Relaxed structures: Mo

The outermost plane of Mo on both faces of a (001) film of Mo was replaced by Ta, W or Au. The film has 5 atoms in its cell. They relaxed, at the in-plane lattice that an earlier step gave it.

A (001) film of Mo, about 8 Å thick, relaxed in PBE (GPAW):
5
Lattice="3.158 0 0 0 3.158 0 0 0 19.3229" pbc="T T F"
Mo 1.579 1.579 6.651
Mo 0 0 8.049
Mo 1.579 1.579 9.661
Mo 0 0 11.274
Mo 1.579 1.579 12.672

A (001) film of Mo, about 8 Å thick, with Ta for the outermost Mo, relaxed in PBE (GPAW):
5
Lattice="3.158 0 0 0 3.158 0 0 0 19.0205" pbc="T T F"
Ta 1.579 1.579 6.406
Mo 0 0 7.914
Mo 1.579 1.579 9.51
Mo 0 0 11.107
Ta 1.579 1.579 12.614

A (001) film of Mo, about 8 Å thick, with W for the outermost Mo, relaxed in PBE (GPAW):
5
Lattice="3.158 0 0 0 3.158 0 0 0 19.0205" pbc="T T F"
W 1.579 1.579 6.489
Mo 0 0 7.899
Mo 1.579 1.579 9.51
Mo 0 0 11.121
W 1.579 1.579 12.531

A (001) film of Mo, about 8 Å thick, with Au for the outermost Mo, relaxed in PBE (GPAW):
5
Lattice="3.158 0 0 0 3.158 0 0 0 19.0205" pbc="T T F"
Au 1.579 1.579 6.199
Mo 0 0 7.999
Mo 1.579 1.579 9.51
Mo 0 0 11.022
Au 1.579 1.579 12.822
